Crystal record: La2LuZr3Ga4 (C222)

This crystal was modelled from LaSc2Ga2 (I4/mmm) by replacing Sc by Lu, then replacing 75% of the Lu by Zr in an ordered pattern.

We optimised the atoms and lattice with plane-wave PBEsol in our DFT code, keeping the symmetry. For comparison we relaxed it with the hybrid HSE06 (our DFT code) and the machine-learned potential PET-OMAD-S.

Computing times, on virtual CPUs of a shared AMD EPYC server
Method | k-points | One run
PBEsol (our DFT code) | 5×5×5 | 66 s on 1 CPU
r2SCAN (our DFT code) | 5×5×5 | 64 s on 1 CPU
OFR2 (VASP) | 5×5×5 | not given
HSE06 (our DFT code) | 5×5×5 | 2 min on 6 CPUs
PET-OMAD-S | n/a | under 1 s on 1 CPU
One run is the wall time to compute the 10-atom cell from scratch, at fixed geometry with those k-points, plus any analysis of its bands, orbitals and charges, which differs between methods.

HSE06 tends to make a metal's bands too wide and its moments too large, so a GGA is often nearer to measurement. The density of states is a broadened average over interpolated bands, and can be 20% or more from the value at the Fermi level itself.

The crystal is orthorhombic (C222). Its primitive cell in fractional coordinates:
a, b, c = 6.124, 6.13, 6.939 Å; α, β, γ = 116.21°, 90°, 90°
Zr 0.75 0.5 0.5
Zr 0.25 0 0.5
Zr 0.25 0.5 0.5
Lu 0.75 0 0.5
Ga 0.0063 0.4067 0.799
Ga 0.4937 0.8923 0.799
Ga 0.4937 0.1077 0.201
Ga 0.0063 0.5933 0.201
La 0 0 0
La 0.5 0.5 0

At 0 K, PBEsol finds no imaginary vibration at the zone centre, though PET-OMAD-S finds it unstable against strain. Its PBEsol energy of mixing from LaLu2Ga2 and LaZr2Ga2 in the I4/mmm structure is +20 meV/atom.

Property | Method and value
Formation energy (eV/atom) | PBEsol gives −0.427, HSE06 gives −0.466, PET-OMAD-S gives −0.354
Volume per atom (Å³) | PBEsol gives 23.37, HSE06 gives 24.49, PET-OMAD-S gives 23.37
Bulk modulus (GPa) | PBEsol gives 78
Density of states within 0.4 eV of E_F (states/eV per atom) | PBEsol gives 1.08, HSE06 gives 0.80
Shear modulus (GPa) | PBEsol gives 34

It has no band gap in PBEsol. It has none in HSE06 either. PBEsol in the program GPAW has no result, as it didn't converge within the allowed steps.